Monoclinic In3Al3PSb5 from first principles

In3Al3PSb5 was built from In3Al3AsSb5 (Pm; itself made from InSb by substitution) by replacing As by P.

How was it computed?
PBEsol: plane-wave DFT (VASP), gave the structure
PET-OMAD-S: machine-learned potential, relaxed for itself

Computing times, on virtual CPUs of a shared server
Method | k-points | One run
PBEsol (VASP) | 4×7×3 | 4.6 min on 2 CPUs
PET-OMAD-S | n/a | under 1 s on 1 CPU
One run is the wall time to compute the 12-atom cell from scratch, at fixed geometry with those k-points, plus any analysis of its bands, orbitals and charges, which differs between methods.

The formation energy's elemental references include orthorhombic P.

Where are the atoms?
The crystal is monoclinic (Pm). Its primitive cell in extended XYZ format, in Å:
12
Lattice="7.627 0 0.0114 0 -4.3951 0 -0.0161 0 -10.7739" pbc="T T T"
Al 0.038 0 -0.277
Al 3.782 -2.198 -10.745
Al 1.107 -2.198 -3.378
P 0.11 0 -2.667
In 5.248 0 -3.465
In 6.388 -2.198 -7.346
In 2.479 0 -7.103
Sb 3.708 -2.198 -2.614
Sb 1.189 -2.198 -6.036
Sb 2.481 0 -9.924
Sb 5.112 0 -6.273
Sb 6.39 -2.198 -10.146

What does the calculation predict?
Formation energy (eV/atom): PBEsol gives −0.107, PET-OMAD-S gives −0.112
Volume per atom (Å³): PBEsol gives 30.10, PET-OMAD-S gives 29.94
Bulk modulus (GPa): PET-OMAD-S gives 49

It has no band gap in PBEsol.

What is known of its stability?
At 0 K, PET-OMAD-S finds no imaginary vibration in a supercell of 24 atoms.